Crystal record: Al4NAs2Sb (Pmm2)

Al4NAs2Sb was derived from In4NAs2Sb (Pmm2; itself made from InAs by substitution) by replacing In by Al.

How was it computed?
The geometry is from r2SCAN (VASP, 520 eV cutoff) under symmetry constraints. Values from PBEsol (VASP) and the machine-learned potential PET-OMAD-S follow a separate relaxation.

Computing times, on virtual CPUs of a shared Intel Xeon server
Method | k-points | One run
r2SCAN (VASP) | 9×9×3 | not given
r2SCAN (GPAW) | 9×9×3 | 6.7 min on 6 CPUs
PBEsol (VASP) | 9×9×3 | not given
PET-OMAD-S | n/a | under 1 s on 1 CPU
One run is the wall time to compute the 8-atom cell from scratch, at fixed geometry with those k-points, plus any analysis of its bands, orbitals and charges, which differs between methods.

The density of states is a broadened average over interpolated bands, and can be 20% or more from the value at the Fermi level itself.

Where are the atoms?
The crystal is orthorhombic, Pmm2 (No. 25), with a = 3.871 Å, b = 3.895 Å, c = 10.704 Å. Its sites are N 1a (0, 0, 0.5139); As 1a (0, 0, 0.9878), 1d (1/2, 1/2, 0.7161); Al 1c (1/2, 0, 0.1249), 1b (0, 1/2, 0.4431), 1c (1/2, 0, 0.5808), 1b (0, 1/2, 0.8515); Sb 1d (1/2, 1/2, 0.2819).

What does the calculation predict?
Property | r2SCAN | PBEsol | PET-OMAD-S
Band gap (eV) | 0.08 | 0.00 | n/a
Formation energy (eV/atom) | −0.452 | −0.320 | −0.334
Volume per atom (Å³) | 20.17 | 20.08 | 20.07
Bulk modulus (GPa) | n/a | n/a | 79
Density of states at E_F (states/eV per atom) | n/a | 0.07 | n/a

What is known of its stability?
At 0 K, PET-OMAD-S finds no imaginary vibration in a supercell of 32 atoms.